Nb2PAs (P-6m2)

This crystal was built from Cr2PAs (P-6m2; itself made from CrAs by substitution) by replacing Cr by Nb.

How was it computed?
We optimised the atoms and lattice with plane-wave PBE in VASP, keeping the symmetry.

Computing times, on virtual CPUs of a shared server
Method | k-points | One run
PBE (VASP) | 12×12×7 | 2.9 min on 1 CPU
r2SCAN (VASP) | 12×12×7 | 5.5 min on 2 CPUs
One run is the wall time to compute the 4-atom cell from scratch, at fixed geometry with those k-points, plus any analysis of its bands, orbitals and charges, which differs between methods.

The cell's proportions changed by 31% as it relaxed. The density of states is a broadened average over interpolated bands, and can be 20% or more from the value at the Fermi level itself. The formation energy's elemental references include orthorhombic P. The Fermi velocity is from interpolated bands, which at times puts it 10 to 20% too low.

Where are the atoms?
The crystal is hexagonal (P-6m2). Its primitive cell in extended XYZ format, in Å:
4
Lattice="3.3474 0 0 -1.6737 2.899 0 0 0 6.9174" pbc="T T T"
P 0 0 0
Nb 1.674 0.966 5.267
Nb 1.674 0.966 1.65
As 0 1.933 3.459

What does the calculation predict?
Property | PBE
Formation energy (eV/atom) | −0.806
Volume per atom (Å³) | 16.78
Density of states at E_F (states/eV per atom) | 0.42
Mean Fermi velocity (10⁵ m/s) | 3.0

It has no band gap in PBE, and the states at the Fermi level are mainly Nb d. The machine-learned potential MACE-MPA-0 has no result, as it relaxes the parent to another structure.